W2ZrPd4Ge2Si2 (Immm)

This crystal was derived from Hf2ZrNi4Ge2Si2 (Immm) by replacing Ni by Pd, then replacing Hf by W.

The DFT code relaxed the cell in PBEsol, with the DFT code's soft PAW datasets, plane waves to 420 eV, Gaussian smearing of 0.1 eV. A copy was also relaxed with the hybrid HSE06, the machine-learned potential PET-OMat-S and r2SCAN.

Computing times, on virtual CPUs of a shared AMD EPYC server
Method | k-points | One run
PBEsol | 8×8×8 | 2.1 min on 1 CPU
r2SCAN | 8×8×8 | 82 s on 1 CPU
HSE06 | 8×8×8 | 2.4 min on 16 CPUs
PET-OMat-S | n/a | under 1 s on 1 CPU
One run is the wall time to compute the 11-atom cell from scratch, at fixed geometry with those k-points, plus any analysis of its bands, orbitals and charges, which differs between methods.

The cell's proportions changed by 26% as it relaxed. HSE06 tends to make a metal's bands too wide and its moments too large, so a GGA is often nearer to measurement. The density of states is a broadened average over interpolated bands, and can be 20% or more from the value at the Fermi level itself.

The crystal is orthorhombic (Immm). Its primitive cell in POSCAR format:
W2ZrPd4Ge2Si2
1.0
-3.4592 0 0
0 7.4472 0
1.7296 -3.7236 -6.5004
Si Pd Ge Zr W
2 4 2 1 2
Direct
0.2572 0.7572 0.5144
0.7428 0.2428 0.4856
0.8257 0.0124 0.6515
0.1743 0.9876 0.3485
0.8257 0.6391 0.6515
0.1743 0.3609 0.3485
0 0.3062 0
0 0.6938 0
0.5 0 0
0.6074 0.6074 0.2149
0.3926 0.3926 0.7851

Formation energy (eV/atom): PBEsol gives −0.403, HSE06 gives −0.428, PET-OMat-S gives −0.362, r2SCAN gives −0.329
Volume per atom (Å³): PBEsol gives 15.22, HSE06 gives 15.36, PET-OMat-S gives 15.74, r2SCAN gives 15.45
Bulk modulus (GPa): PET-OMat-S gives 176
Density of states within 0.4 eV of E_F (states/eV per atom): PBEsol gives 0.58, HSE06 gives 0.42, r2SCAN gives 0.54

It has no band gap in PBEsol. It has none in HSE06 either.

At 0 K, PET-OMat-S finds a vibration that is very soft or unstable.